Relaxed structures: TiAl2

In TiAl2, one Ti atom in 8 was replaced by Co, Ni or Zn. All runs used one cell of 24 atoms, in which the atoms and the lattice relaxed.

Co substituting for Ti in TiAl2 (I41/amd), 1 in 8, spin-polarized, relaxed in PBEsol:
24
Lattice="3.9379 3.8976 0 -3.9389 3.8986 0 -1.9695 1.9493 11.9441" pbc="T T T"
Ti -3.939 3.899 1.828
Ti 0 3.898 1.858
Al -1.969 1.949 2.031
Al -1.97 5.847 2.026
Al -1.975 3.899 3.901
Al 1.974 3.897 3.901
Ti -0.001 1.959 4.097
Ti 0 5.838 4.097
Al -1.969 1.949 6.008
Al -3.939 3.899 5.99
Al 0 3.898 5.995
Al -1.97 5.847 5.976
Ti -3.89 5.849 7.87
Ti -0.05 5.846 7.87
Al -1.971 3.845 8.095
Al -1.969 7.85 8.095
Al -3.939 3.899 9.893
Al 0 3.898 9.893
Ti -1.97 5.847 10.052
Co -1.969 1.949 10.308
Al -1.968 3.879 11.862
Al -3.957 5.849 11.855
Al 0.017 5.846 11.855
Al -1.972 7.816 11.862

Co substituting for Ti in TiAl2 (I41/amd), 1 in 8, spin-polarized, relaxed in r2SCAN (doubtful):
24
Lattice="3.9531 3.9123 0 -3.9538 3.913 0 -1.9769 1.9565 11.9746" pbc="T T T"
Ti -3.954 3.913 1.83
Ti 0 3.913 1.862
Al -1.977 1.957 2.033
Al -1.977 5.869 2.029
Al -1.982 3.914 3.915
Al 1.981 3.911 3.915
Ti -0.002 1.965 4.107
Ti 0.001 5.86 4.107
Al -1.977 1.957 6.022
Al -3.954 3.913 6.002
Al 0 3.913 6.007
Al -1.977 5.869 5.992
Ti -3.913 5.87 7.891
Ti -0.042 5.868 7.891
Al -1.978 3.87 8.109
Al -1.977 7.868 8.109
Al -3.954 3.913 9.92
Al 0 3.913 9.92
Ti -1.977 5.869 10.09
Co -1.977 1.957 10.294
Al -1.976 3.892 11.904
Al -3.971 5.87 11.895
Al 0.017 5.868 11.895
Al -1.979 7.846 11.904

Co substituting for Ti in TiAl2 (I41/amd), 1 in 8, spin-polarized, relaxed in HSE06 (doubtful):
24
Lattice="3.9715 3.8927 0 -3.9724 3.8936 0 -1.9862 1.9468 12.0516" pbc="T T T"
Ti -3.972 3.894 1.843
Ti 0 3.893 1.907
Al -1.986 1.947 2.068
Al -1.987 5.84 2.063
Al -1.994 3.895 3.938
Al 1.994 3.891 3.938
Ti -0.003 1.957 4.132
Ti 0.002 5.83 4.132
Al -3.972 3.894 6.028
Al 0 3.893 6.033
Al -1.987 5.84 6.013
Al -1.986 1.947 6.059
Ti -3.908 5.841 7.916
Ti -0.066 5.839 7.916
Al -1.987 3.851 8.144
Al -1.986 7.829 8.144
Al -3.972 3.894 9.968
Al 0 3.893 9.969
Ti -1.987 5.84 10.163
Co -1.986 1.947 10.29
Al -1.986 3.871 12.008
Al -3.957 5.84 12.023
Al -0.016 5.84 12.023
Al -1.988 7.809 12.008

Co substituting for Ti in TiAl2 (I41/amd), 1 in 8, spin-polarized, relaxed in HSEsol (doubtful):
24
Lattice="3.9298 3.8917 0 -3.9312 3.8931 0 -1.9656 1.9466 11.9471" pbc="T T T"
Ti -3.931 3.893 1.807
Ti -0.001 3.892 1.899
Al -1.966 5.839 2.049
Al -1.966 1.947 2.056
Al -1.979 3.894 3.903
Al 1.978 3.89 3.903
Ti -0.005 1.965 4.106
Ti 0.004 5.82 4.106
Al -1.966 1.947 6.008
Al -3.931 3.893 5.981
Al -0.001 3.892 5.99
Al -1.966 5.839 5.968
Ti -3.899 5.841 7.873
Ti -0.034 5.837 7.873
Al -1.967 3.882 8.068
Al -1.966 7.796 8.068
Al -3.931 3.893 9.889
Al -0.001 3.892 9.891
Co -1.966 1.947 10.088
Ti -1.966 5.839 10.086
Al -1.966 3.881 11.908
Al -3.933 5.838 11.916
Al 0 5.84 11.916
Al -1.967 7.796 11.908

Ni substituting for Ti in TiAl2 (I41/amd), 1 in 8, relaxed in PBEsol:
24
Lattice="3.9382 3.9048 0 -3.9387 3.9053 0 -1.9694 1.9527 11.9488" pbc="T T T"
Ti -3.939 3.905 1.825
Ti 0 3.905 1.875
Al -1.969 1.953 2.035
Al -1.97 5.858 2.031
Al -1.978 3.907 3.904
Al 1.977 3.903 3.904
Ti -0.003 1.965 4.105
Ti 0.003 5.845 4.105
Al -1.969 1.953 6.015
Al -3.939 3.905 5.995
Al 0 3.905 6.001
Al -1.97 5.858 5.978
Ti -3.893 5.86 7.882
Ti -0.046 5.856 7.882
Al -1.97 3.866 8.096
Al -1.969 7.85 8.096
Al -3.939 3.905 9.901
Al 0 3.905 9.901
Ti -1.97 5.858 10.071
Ni -1.969 1.953 10.202
Al -1.968 3.888 11.871
Al -3.958 5.859 11.868
Al 0.018 5.856 11.868
Al -1.971 7.827 11.871

Ni substituting for Ti in TiAl2 (I41/amd), 1 in 8, relaxed in r2SCAN:
24
Lattice="3.9509 3.9202 0 -3.9515 3.9208 0 -1.9758 1.9604 11.971" pbc="T T T"
Ti -3.952 3.921 1.829
Ti 0 3.921 1.876
Al -1.976 1.96 2.033
Al -1.976 5.881 2.029
Al -1.984 3.922 3.915
Al 1.983 3.919 3.915
Ti -0.003 1.972 4.109
Ti 0.002 5.869 4.109
Al -1.976 1.96 6.027
Al -3.952 3.921 6.003
Al 0 3.921 6.009
Al -1.976 5.881 5.991
Ti -3.91 5.883 7.898
Ti -0.042 5.879 7.898
Al -1.977 3.884 8.107
Al -1.975 7.878 8.107
Al -3.952 3.921 9.924
Al 0 3.921 9.924
Ti -1.976 5.881 10.088
Ni -1.976 1.96 10.242
Al -1.974 3.904 11.894
Al -3.971 5.882 11.886
Al 0.019 5.879 11.886
Al -1.978 7.858 11.894

Ni substituting for Ti in TiAl2 (I41/amd), 1 in 8, relaxed in HSE06:
24
Lattice="3.9518 3.9178 0 -3.9526 3.9186 0 -1.9763 1.9593 11.9689" pbc="T T T"
Ti -3.953 3.919 1.825
Ti 0 3.918 1.89
Al -1.976 1.959 2.041
Al -1.977 5.878 2.037
Al -1.987 3.921 3.907
Al 1.986 3.916 3.907
Ti -0.003 1.975 4.102
Ti 0.002 5.862 4.102
Al -1.976 1.959 6.025
Al -3.953 3.919 5.994
Al 0 3.918 6.001
Al -1.977 5.878 5.982
Ti -3.907 5.88 7.889
Ti -0.046 5.875 7.889
Al -1.978 3.885 8.103
Al -1.976 7.87 8.103
Al -3.953 3.919 9.91
Al 0 3.918 9.911
Ti -1.977 5.878 10.088
Ni -1.976 1.959 10.291
Al -1.975 3.909 11.898
Al -3.968 5.879 11.887
Al 0.015 5.876 11.887
Al -1.979 7.846 11.898

Ni substituting for Ti in TiAl2 (I41/amd), 1 in 8, relaxed in HSEsol:
24
Lattice="3.9254 3.8946 0 -3.9261 3.8953 0 -1.963 1.9477 11.8954" pbc="T T T"
Ti -3.926 3.895 1.814
Ti 0 3.895 1.878
Al -1.963 1.948 2.028
Al -1.963 5.843 2.024
Al -1.973 3.896 3.883
Al 1.972 3.894 3.883
Ti -0.001 1.963 4.077
Ti 0 5.827 4.077
Al -1.963 5.843 5.95
Al -1.963 1.948 5.988
Al -3.926 3.895 5.958
Al 0 3.895 5.965
Ti -3.885 5.845 7.843
Ti -0.042 5.84 7.843
Al -1.965 3.863 8.054
Al -1.962 7.822 8.054
Al -3.926 3.895 9.849
Al 0 3.895 9.85
Ti -1.963 5.843 10.024
Ni -1.963 1.948 10.222
Al -1.961 3.885 11.824
Al -3.943 5.844 11.812
Al 0.016 5.841 11.812
Al -1.966 7.8 11.824

Zn substituting for Ti in TiAl2 (I41/amd), 1 in 8, relaxed in PBEsol:
24
Lattice="3.952 3.9177 0 -3.9527 3.9185 0 -1.9764 1.9592 12.0792" pbc="T T T"
Al -1.967 3.917 0.015
Al 1.967 3.92 0.015
Ti -3.953 3.918 1.856
Ti 0 3.918 1.95
Al -1.976 1.959 2.097
Al -1.977 5.877 2.09
Al -1.991 3.922 3.96
Al 1.99 3.914 3.96
Ti -0.014 1.973 4.17
Ti 0.013 5.863 4.17
Al -3.953 3.918 6.049
Al -1.977 5.877 6.026
Al -1.976 1.959 6.073
Al 0 3.918 6.057
Ti -3.942 5.88 7.955
Ti -0.011 5.875 7.955
Al -1.978 3.963 8.117
Al -1.976 7.791 8.117
Zn -1.976 1.959 9.936
Al -3.953 3.918 10.025
Al 0 3.918 10.026
Ti -1.977 5.877 10.219
Al -1.976 3.899 12.056
Al -1.977 7.856 12.056

Zn substituting for Ti in TiAl2 (I41/amd), 1 in 8, relaxed in r2SCAN:
24
Lattice="3.9637 3.9322 0 -3.9646 3.9331 0 -1.9823 1.9666 12.0951" pbc="T T T"
Al -1.973 3.931 0.008
Al 1.973 3.935 0.008
Ti -3.965 3.933 1.854
Ti 0 3.933 1.948
Al -1.982 1.967 2.092
Al -1.983 5.899 2.086
Al -1.996 3.936 3.967
Al 1.995 3.929 3.967
Ti -0.013 1.98 4.174
Ti 0.012 5.886 4.174
Al -1.983 5.899 6.038
Al -1.982 1.967 6.083
Al -3.965 3.933 6.055
Al 0 3.933 6.064
Ti -3.954 5.902 7.97
Ti -0.012 5.897 7.97
Al -1.983 3.971 8.127
Al -1.982 7.827 8.127
Zn -1.982 1.967 9.971
Al -3.965 3.933 10.042
Al 0 3.933 10.043
Ti -1.983 5.899 10.225
Al -1.982 3.917 12.073
Al -1.983 7.881 12.073

Zn substituting for Ti in TiAl2 (I41/amd), 1 in 8, relaxed in HSE06:
24
Lattice="3.9639 3.9325 0 -3.9659 3.9345 0 -1.983 1.9673 12.1089" pbc="T T T"
Al -1.963 3.93 0.028
Al 1.961 3.937 0.028
Ti -3.966 3.935 1.843
Ti -0.001 3.934 1.97
Al -1.983 1.967 2.11
Al -1.984 5.901 2.102
Al -2 3.937 3.965
Al 1.998 3.93 3.965
Ti -0.013 1.983 4.18
Ti 0.011 5.884 4.18
Al -1.984 5.901 6.038
Al -1.983 1.967 6.091
Al -3.966 3.935 6.055
Al -0.001 3.934 6.065
Ti -3.95 5.903 7.974
Ti -0.018 5.899 7.974
Al -1.984 3.978 8.133
Al -1.984 7.823 8.133
Zn -1.983 1.967 9.957
Al -3.966 3.935 10.042
Al -0.001 3.934 10.044
Ti -1.984 5.901 10.237
Al -1.983 3.923 12.097
Al -1.985 7.878 12.097

Zn substituting for Ti in TiAl2 (I41/amd), 1 in 8, relaxed in HSEsol:
24
Lattice="3.9384 3.9077 0 -3.9405 3.9098 0 -1.9702 1.9549 12.034" pbc="T T T"
Al -1.952 3.905 0.026
Al 1.949 3.912 0.026
Ti -3.94 3.91 1.833
Ti -0.001 3.909 1.958
Al -1.97 1.955 2.096
Al -1.971 5.864 2.088
Al -1.987 3.912 3.94
Al 1.985 3.906 3.94
Ti -0.013 1.971 4.153
Ti 0.011 5.846 4.153
Al -3.94 3.91 6.019
Al -0.001 3.909 6.028
Al -1.971 5.864 6.002
Al -1.97 1.955 6.053
Ti -3.926 5.866 7.926
Ti -0.017 5.861 7.926
Al -1.972 3.953 8.085
Al -1.971 7.774 8.085
Zn -1.97 1.955 9.895
Al -3.94 3.91 9.979
Al -0.001 3.909 9.981
Ti -1.971 5.864 10.172
Al -1.97 3.898 12.022
Al -1.972 7.829 12.022
